NiAgTe (F-43m)

This crystal was modelled from NiCuTe (F-43m) by replacing Cu by Ag.

r2SCAN: meta-GGA DFT (our DFT code), gave the structure
PBEsol: plane-wave DFT (our DFT code), relaxed for itself
PET-OMat-S: machine-learned potential, relaxed for itself

Computing times, on virtual CPUs of a shared AMD EPYC server
Method | k-points | One run
r2SCAN (our DFT code) | 12×12×12 | 31 s on 1 CPU
PBEsol (our DFT code) | 12×12×12 | 22 s on 1 CPU
MGGAC (VASP) | 12×12×12 | not given
r2SCAN+rVV10 (our DFT code) | 12×12×12 | 56 s on 1 CPU
HSE06 (our DFT code) | 10×10×10 | 65 s on 6 CPUs
PET-OMat-S | n/a | under 1 s on 1 CPU
PBEsol+DMFT (w2dynamics) | 18×18×18 | not given
One run is the wall time to compute the 3-atom cell from scratch, at fixed geometry with those k-points, plus any analysis of its bands, orbitals and charges, which differs between methods. DMFT's k-points and times are for primitive cells, which can have fewer atoms, and one run covers its bands and all the iterations of its loop.

The properties listed below are for a state with no moment on Ni. The plasma energy is the unscreened one, from the bands' slopes on the Fermi surface, which was sampled on a fine grid of its own, and not on the k-mesh. It is not the plasmon's energy, which is shifted by transitions between bands. Among metals that have been measured, Drude fits to optical data mostly come within 10% of such values for simple and noble metals. They are up to about 40% lower for transition metals and their compounds, and lower still for strongly correlated ones. The resistivity is only the part that phonons cause in a perfect, ordered crystal, by the Boltzmann equation with harmonic phonons and no thermal expansion. In tests, half of 74 compounds measured 1.1 to 2 times r2SCAN's value, or 1.2 to 2.1 times PBEsol's, in part from their defects. A quarter measured more, carbides often several times as much, and a few about a third less than was computed.

The crystal is cubic (F-43m). Its primitive cell in fractional coordinates:
a, b, c = 4.316, 4.316, 4.316 Å; α, β, γ = 60°, 60°, 60°
Ni 0.75 0.75 0.75
Ag 0 0 0
Te 0.5 0.5 0.5

Property | r2SCAN | PBEsol | PET-OMat-S
Formation energy (eV/atom) | −0.020 | −0.040 | −0.045
Volume per atom (Å³) | 18.95 | 18.36 | 19.36
Resistivity from phonons at 300 K (mean over directions), in μΩ cm | 21.1 | 16.0 | n/a
Drude plasma energy (mean over directions), in eV | 5.03 | 5.16 | n/a

It has no band gap in r2SCAN, and the states at the Fermi level are mainly Ni d and Te p. It has none in HSE06 either. Dynamical mean-field theory (PBEsol+DMFT in w2dynamics; U = 8.5 eV and J = 0.93 eV on Ni d; a static U of 2 eV on Te p) describes the paramagnet at 600 K. Such results depend on U and J, and some true Mott insulators stay metals. The paramagnet is a Fermi liquid. It has a mass enhancement of 1.5 and no large unscreened d moment.

At 0 K, r2SCAN finds no imaginary vibration in a supercell of 192 atoms.